K2Rh2SeS3 (Cm)

K2Rh2SeS3 was modelled from KRhSe2 (P-3m1) by replacing 75% of the Se by S in an ordered pattern.

Our DFT code relaxed the cell in HSE06, with our DFT code's soft PAW datasets, plane waves to 420 eV, Gaussian smearing of 0.02 eV, and energies, forces and stresses corrected to twice the k-points along each axis by r2SCAN's change. That geometry also served for RPA@r2SCAN (VASP). A copy was also relaxed with r2SCAN (our DFT code).

Computing times, on virtual CPUs of a shared AMD EPYC server
Method | k-points | One run
HSE06 (our DFT code) | 4×4×4 | 91 s on 2 CPUs
r2SCAN (our DFT code) | 7×7×7 | 2.6 min on 1 CPU
LAK (VASP) | 7×7×7 | not given
RPA@r2SCAN (VASP) | n/a | not given
PBEsol+DMFT (w2dynamics) | 10×6×10 | not given
One run is the wall time to compute the 8-atom cell from scratch, at fixed geometry with those k-points, plus any analysis of its bands, orbitals and charges, which differs between methods. Semilocal runs correct the energies, forces and stresses of HSE06 (our DFT code) for a coarse k-mesh, and a single run's time leaves them out. The RPA's time for a cell covers about twenty starts of its program, on the primitive cell and several k-meshes, which count as one run. DMFT's k-points and times are for primitive cells, which can have fewer atoms, and one run covers its bands and all the iterations of its loop.

The formation energy's elemental references include the S8 molecule. The RPA's numerical error is about 5 meV per atom in a crystal with a clear gap and 15 in one without, or at times three times that, so it doesn't resolve smaller differences. The HSE06 k-mesh is coarse, which can put its gap about 0.05 eV off.

Monoclinic, Cm (No. 8), with a = 15.512 Å, b = 3.684 Å, c = 6.379 Å, β = 114.2°
K 2a (0.9993, 0, 0.991), 2a (0.4940, 0, 0.501)
Se 2a (0.1641, 0, 0.500)
S 2a (0.6709, 0, 0.003), 2a (0.8313, 0, 0.498), 2a (0.3359, 0, 0.003)
Rh 2a (0.2514, 0, 0.247), 2a (0.7530, 0, 0.757)

Band gap (eV): HSE06 gives 2.13, r2SCAN gives 1.27
Formation energy (eV/atom): HSE06 gives −0.950, r2SCAN gives −0.926, RPA@r2SCAN gives −0.922
Volume per atom (Å³): HSE06 gives 20.78, r2SCAN gives 20.93
Bulk modulus (GPa): HSE06 gives 69, r2SCAN gives 68
Harmonic-mean hole mass (m_e): r2SCAN gives 1.35

In HSE06 the gap is indirect. Dynamical mean-field theory (PBEsol+DMFT in w2dynamics; U = 4.5 eV and J = 0.67 eV on Rh d; a static U of 3 eV on S p and 3 eV on Se p) describes the paramagnet at 600 K. Such results depend on U and J, and a gap is typically 0.6 eV off. The paramagnet is an insulator, whose states are 48% Rh d just below the gap and 45% just above. It has a gap of about 1.4 eV and no large unscreened d moment.

At 0 K, PBEsol in our DFT code finds no imaginary vibration at the zone centre. Its HSE06 energy of mixing from KRhSe2 and KRhS2 in the P-3m1 structure is +9 meV/atom. In RPA@r2SCAN (VASP), at the HSE06 geometry, this crystal's energy of mixing from KRhSe2 and KRhS2 in the P-3m1 structure is 2.9 meV/atom.